Crystal record: CdZn3STe3 (Pm)

The starting structure is that of ZnTe (P6_3mc), with 1/4 of the Te replaced by S and 1/4 of the Zn replaced by Cd in one ordered arrangement.

How was it computed?
The geometry is from PBE (VASP, 450 eV cutoff) under symmetry constraints. Single-point runs followed with the hybrid HSE06@PBE (GPAW). Values from the machine-learned potential PET-OMat-S follow a separate relaxation.

Computing times, on virtual CPUs of a shared server
Method | k-points | One run
PBE (VASP) | 3×6×3 | not given
HSE06@PBE (GPAW) | 1×3×1 | 74 s on 4 CPUs
PET-OMat-S | n/a | under 1 s on 1 CPU
One run is the wall time to compute the 16-atom cell from scratch, at fixed geometry with those k-points, plus any analysis of its bands, orbitals and charges, which differs between methods.

Spin-orbit coupling is left out of the properties listed below, though the crystal holds Te. The formation energy's elemental references include the S8 molecule.

Where are the atoms?
The crystal is monoclinic (Pm). Its primitive cell in extended XYZ format, in Å:
16
Lattice="0 0.5583 10.2878 -4.3154 0 0 0 -10.2851 0" pbc="T T T"
S -2.158 -9.911 6.561
S 0 -2.015 4.257
Zn -2.158 -1.133 8.398
Zn 0 -3.797 5.845
Zn -2.158 -0.787 4.491
Zn -2.158 -6.75 3.415
Zn 0 -9.362 0.926
Zn -2.158 -5.427 9.355
Cd 0 -8.442 6.803
Cd 0 -3.148 1.912
Te 0 -6.323 4.89
Te -2.158 -9.241 2.484
Te -2.158 -4.911 1.504
Te 0 -0.839 9.94
Te 0 -6.988 9.261
Te -2.158 -3.604 7.404

What does the calculation predict?
Property | Method and value
Band gap (eV) | PBE gives 0.71, HSE06@PBE gives 1.51
Formation energy (eV/atom) | PBE gives −0.499, PET-OMat-S gives −0.514
Volume per atom (Å³) | PBE gives 28.54, PET-OMat-S gives 28.58
Bulk modulus (GPa) | PET-OMat-S gives 44
Harmonic-mean electron mass (m_e) | PBE gives 0.091

In PBE the gap is direct; the valence edge is mainly Te p.

What is known of its stability?
At 0 K, PET-OMat-S finds no imaginary vibration in a supercell of 64 atoms.